Relaxed structures: CS2

Hydrostatic pressure was applied to CS2. The atoms and the lattice relaxed at each pressure.

CS2 (Cmce), relaxed in BEEF-vdW (VASP):
{"group": "Cmce", "cell": {"a": 6.828, "b": 5.812, "c": 9.547}, "sites": [["C", "4a", 0, 0, 0], ["S", "8f", 0, 0.1861, 0.1169]]}

CS2 (Cmce), at 1 GPa, relaxed in HSE06+D3 (VASP):
{"group": "Cmce", "cell": {"a": 6.199, "b": 5.309, "c": 9.117}, "sites": [["C", "4a", 0, 0, 0], ["S", "8f", 0, 0.1992, 0.1229]]}

CS2 (Cmce), at 1 GPa, relaxed in rVV10 (Quantum ESPRESSO):
{"group": "Cmce", "cell": {"a": 5.883, "b": 5.208, "c": 8.859}, "sites": [["C", "4a", 0, 0, 0], ["S", "8f", 0, 0.2088, 0.1272]]}

CS2 (Cmce), at 1 GPa, relaxed in r2SCAN+D3(BJ) (our DFT code):
{"group": "Cmce", "cell": {"a": 5.945, "b": 5.239, "c": 8.922}, "sites": [["C", "4a", 0, 0, 0], ["S", "8f", 0, 0.2061, 0.1248]]}

CS2 (Cmce), at 1 GPa, relaxed in r2SCAN+D4 (our DFT code):
{"group": "Cmce", "cell": {"a": 5.962, "b": 5.252, "c": 8.941}, "sites": [["C", "4a", 0, 0, 0], ["S", "8f", 0, 0.2053, 0.1247]]}

CS2 (Cmce), at 2 GPa, relaxed in r2SCAN+D4 (our DFT code):
{"group": "Cmce", "cell": {"a": 5.81, "b": 5.154, "c": 8.739}, "sites": [["C", "4a", 0, 0, 0], ["S", "8f", 0, 0.211, 0.1264]]}

CS2 (Cmce), at 4 GPa, relaxed in HSE06+D3 (VASP):
{"group": "Cmce", "cell": {"a": 5.656, "b": 5.006, "c": 8.675}, "sites": [["C", "4a", 0, 0, 0], ["S", "8f", 0, 0.212, 0.1284]]}

CS2 (Cmce), at 4 GPa, relaxed in BEEF-vdW (VASP):
{"group": "Cmce", "cell": {"a": 5.813, "b": 5.138, "c": 8.669}, "sites": [["C", "4a", 0, 0, 0], ["S", "8f", 0, 0.2135, 0.1263]]}

CS2 (Cmce), at 4 GPa, relaxed in LDA (GPAW):
{"group": "Cmce", "cell": {"a": 5.269, "b": 4.854, "c": 8.307}, "sites": [["C", "4a", 0, 0, 0], ["S", "8f", 0, 0.2224, 0.1341]]}
